Monoclinic AlIn3GaP3As2 from first principles

AlIn3GaP3As2 was built from In4GaP3As2 (R3m; itself made from InP by substitution) by replacing 25% of the In by Al in an ordered pattern.

We optimised the atoms and lattice with plane-wave PBEsol in VASP, keeping the symmetry. We then ran MS2 (GPAW) on the result. For comparison we relaxed it with the machine-learned potential MACE-MPA-0.

Computing times, on virtual CPUs of a shared server
Method | k-points | One run
PBEsol (VASP) | 5×3×1 | not given
MS2 (GPAW) | 5×3×1 | 8.9 min on 8 CPUs
MACE-MPA-0 | n/a | under 1 s on 1 CPU
One run is the wall time to compute the 20-atom cell from scratch, at fixed geometry with those k-points, plus any analysis of its bands, orbitals and charges, which differs between methods.

The formation energy's elemental references include orthorhombic P.

The crystal is monoclinic (Pm). Its primitive cell in POSCAR format:
AlIn3GaP3As2
1.0
-2.0504 -3.5514 0
-6.1258 3.5367 -0.0061
2.0295 -1.1717 -16.7339
P Ga As Al In
6 2 4 2 6
Direct
0.5 0.9689 0.3538
0 0.4367 0.361
0 0.8512 0.5523
0.5 0.3474 0.5462
0 0.2522 0.7551
0.5 0.7493 0.754
0.5 0.0966 0.7955
0 0.5991 0.7958
0 0.0485 0.138
0.5 0.5503 0.153
0.5 0.1347 0.9423
0 0.6596 0.9417
0 0.9988 0.9918
0.5 0.3007 0.4048
0.5 0.4975 0.9973
0.5 0.9097 0.2023
0 0.3959 0.2092
0 0.8016 0.4014
0 0.2033 0.6024
0.5 0.698 0.6022

At 0 K, MACE-MPA-0 finds no imaginary vibration in a supercell of 40 atoms. Its PBEsol energy of mixing from In4GaP3As2 and Al4GaP3As2 in the R3m structure is +7 meV/atom.

Method | Band gap (eV) | Formation energy (eV/atom) | Volume per atom (Å³) | Bulk modulus (GPa)
PBEsol | 0.21 | −0.256 | 24.27 | n/a
MACE-MPA-0 | n/a | −0.299 | 25.37 | 66
MS2 | 0.61 | n/a | n/a | n/a

The PBEsol gap is so narrow that the bands may be crossed or inverted. The tight-binding model GFN1-xTB has no result, as it failed a test of convergence.